Tetragonal CoPtNiCuAl4 from first principles

This crystal was built from Co2NiCuAl4 (P4mm; itself made from NiAl by substitution) by replacing 50% of the Co by Pt in an ordered pattern.

How was it computed?
We optimised the atoms and lattice with plane-wave r2SCAN in VASP, keeping the symmetry. For comparison we relaxed it with PBEsol (Quantum ESPRESSO).

Computing times, on virtual CPUs of a shared Intel Xeon server
Method | k-points | One run
r2SCAN (VASP) | 8×8×8 | not given
PBEsol (Quantum ESPRESSO) | 8×8×8 | 14 min on 16 CPUs
PBEsol+DMFT (w2dynamics) | 8×8×8 | not given
One run is the wall time to compute the 16-atom cell from scratch, at fixed geometry with those k-points, plus any analysis of its bands, orbitals and charges, which differs between methods. DMFT's k-points and times are for primitive cells, which can have fewer atoms, and one run covers its bands and all the iterations of its loop.

r2SCAN tends to overstate a metal's moments. The spins were started parallel, and another order may lie lower.

Where are the atoms?
The crystal is tetragonal (I4mm). Its primitive cell in POSCAR format:
CoPtNiCuAl4
1.0
-2.9389 2.9389 0
-2.9389 -2.9389 0
2.9389 0 11.7697
Al Pt Co Ni Cu
8 2 2 2 2
Direct
0.0664 0.5664 0.1328
0.5664 0.0664 0.1328
0.1837 0.6837 0.3674
0.6837 0.1837 0.3674
0.3112 0.8112 0.6225
0.8112 0.3112 0.6225
0.4388 0.9388 0.8775
0.9388 0.4388 0.8775
0.0015 0.0015 0.0029
0.3752 0.3752 0.7503
0.5036 0.5036 0.0071
0.873 0.873 0.746
0.1266 0.1266 0.2531
0.6255 0.6255 0.251
0.2462 0.2462 0.4924
0.7484 0.7484 0.4968

What does the calculation predict?
Formation energy (eV/atom): r2SCAN gives −0.658, PBEsol gives −0.598
Spin moment per atom (μB): r2SCAN gives 0.15, PBEsol gives 0.10
Volume per atom (Å³): r2SCAN gives 12.71, PBEsol gives 12.57

It has no band gap in r2SCAN. The force field EAM has no result, as it relaxes the crystal to another structure. Dynamical mean-field theory (PBEsol+DMFT in w2dynamics; U = 7.3 eV and J = 0.88 eV on Co d; U = 8.5 eV and J = 0.93 eV on Ni d) describes the paramagnet at 600 K. Such results depend on U and J. The paramagnet is a metal whose quasiparticles are damped, so its mass enhancement is rough. It has a mass enhancement of 1.8 and no large unscreened d moment.

What is known of its stability?
At 0 K, the machine-learned potential MACE-MPA-0 finds no imaginary vibration in a supercell of 64 atoms. Its r2SCAN energy of mixing from Co2NiCuAl4 and Pt2NiCuAl4 in the P4mm structure is −33 meV/atom.